Relaxed structures: V2Pd3

In V2Pd3, every Pd atom was replaced by Co or Ni. Each began in the structure of V2Pd3, and the atoms and the lattice relaxed within its symmetry.

V2Pd3 (I4/mmm), relaxed in BEEF-vdW (VASP):
{"group": "I4/mmm", "cell": {"a": 2.739, "c": 19.523}, "sites": [["Pd", "2a", 0, 0, 0], ["Pd", "4e", 0, 0, 0.1942], ["V", "4e", 0, 0, 0.4003]]}

V2Pd3 (I4/mmm), relaxed in LDA (VASP):
{"group": "I4/mmm", "cell": {"a": 2.66, "c": 19.028}, "sites": [["Pd", "2a", 0, 0, 0], ["Pd", "4e", 0, 0, 0.1952], ["V", "4e", 0, 0, 0.3999]]}

V2Pd3 (I4/mmm), relaxed in HSE06 (our DFT code):
{"group": "I4/mmm", "cell": {"a": 2.675, "c": 19.506}, "sites": [["Pd", "2a", 0, 0, 0], ["Pd", "4e", 0, 0, 0.1947], ["V", "4e", 0, 0, 0.4009]]}

V2Co3 (I4/mmm), spin-polarized, relaxed in PBEsol (our DFT code):
{"group": "I4/mmm", "cell": {"a": 2.503, "c": 17.71}, "sites": [["Co", "2a", 0, 0, 0], ["Co", "4e", 0, 0, 0.2048], ["V", "4e", 0, 0, 0.4017]]}

V2Co3 (I4/mmm), spin-polarized, relaxed in LDA (VASP):
{"group": "I4/mmm", "cell": {"a": 2.473, "c": 17.561}, "sites": [["Co", "2a", 0, 0, 0], ["Co", "4e", 0, 0, 0.2049], ["V", "4e", 0, 0, 0.4016]]}

V2Ni3 (I4/mmm), relaxed in BEEF-vdW (VASP):
{"group": "I4/mmm", "cell": {"a": 2.533, "c": 18.371}, "sites": [["Ni", "2a", 0, 0, 0], ["Ni", "4e", 0, 0, 0.2014], ["V", "4e", 0, 0, 0.3984]]}

V2Ni3 (I4/mmm), relaxed in LDA (VASP):
{"group": "I4/mmm", "cell": {"a": 2.462, "c": 17.927}, "sites": [["Ni", "2a", 0, 0, 0], ["Ni", "4e", 0, 0, 0.202], ["V", "4e", 0, 0, 0.3981]]}

V2Ni3 (I4/mmm), relaxed in HSE06 (our DFT code):
{"group": "I4/mmm", "cell": {"a": 2.486, "c": 18.219}, "sites": [["Ni", "2a", 0, 0, 0], ["Ni", "4e", 0, 0, 0.2011], ["V", "4e", 0, 0, 0.3985]]}

V2Ni3 (I4/mmm), held on the lattice of V2Pd3, relaxed in r2SCAN (our DFT code):
{"group": "I4/mmm", "cell": {"a": 2.699, "c": 19.333}, "sites": [["Ni", "2a", 0, 0, 0], ["Ni", "4e", 0, 0, 0.1981], ["V", "4e", 0, 0, 0.3985]]}

V2Ni3 (I4/mmm), held on the lattice of V2Pd3, relaxed in PBEsol (our DFT code):
{"group": "I4/mmm", "cell": {"a": 2.684, "c": 19.162}, "sites": [["Ni", "2a", 0, 0, 0], ["Ni", "4e", 0, 0, 0.1984], ["V", "4e", 0, 0, 0.3983]]}

V2Ni3 (I4/mmm), held on the lattice of V2Pd3, relaxed in LDA (VASP):
{"group": "I4/mmm", "cell": {"a": 2.66, "c": 19.029}, "sites": [["Ni", "2a", 0, 0, 0], ["Ni", "4e", 0, 0, 0.1984], ["V", "4e", 0, 0, 0.3981]]}

V2Ni3 (I4/mmm), held on the lattice of V2Pd3, relaxed in HSE06 (our DFT code):
{"group": "I4/mmm", "cell": {"a": 2.675, "c": 19.506}, "sites": [["Ni", "2a", 0, 0, 0], ["Ni", "4e", 0, 0, 0.1951], ["V", "4e", 0, 0, 0.4004]]}
